Relaxed structures: YNbSe4

In YNbSe4, a fraction x of the Nb atoms was replaced by Ta. Every composition used one cell of 12 atoms with 2 of these sites, and the atoms and the lattice relaxed.

Y2TaNbSe8 (C2), relaxed in PBEsol (GPAW):
{"group": "C2", "cell": {"a": 7.951, "b": 13.974, "c": 6.341, "beta": 125.67}, "sites": [["Nb", "2a", 0, 0.4171, 0], ["Se", "4c", 0.1165, 0.2905, 0.8496], ["Se", "4c", 0.1183, 0.7096, 0.3529], ["Se", "4c", 0.2406, 0.0355, 0.0103], ["Se", "4c", 0.2418, 0.9651, 0.5098], ["Ta", "2b", 0, 0.5814, 0.5], ["Y", "2a", 0, 0.8701, 0], ["Y", "2b", 0, 0.1299, 0.5]]}

YTaSe4 (C2/c), relaxed in r2SCAN (VASP):
{"group": "C2/c", "cell": {"a": 8.201, "b": 14.181, "c": 6.408, "beta": 126.49}, "sites": [["Se", "8f", 0.1326, 0.2915, 0.125], ["Se", "8f", 0.246, 0.0347, 0.2639], ["Ta", "4e", 0, 0.4154, 0.25], ["Y", "4e", 0, 0.1296, 0.75]]}

YTaSe4 (C2/c), relaxed in PBEsol (GPAW):
{"group": "C2/c", "cell": {"a": 7.988, "b": 13.98, "c": 6.338, "beta": 125.8}, "sites": [["Se", "8f", 0.121, 0.2905, 0.1063], ["Se", "8f", 0.2419, 0.0351, 0.2606], ["Ta", "4e", 0, 0.4178, 0.25], ["Y", "4e", 0, 0.1304, 0.75]]}
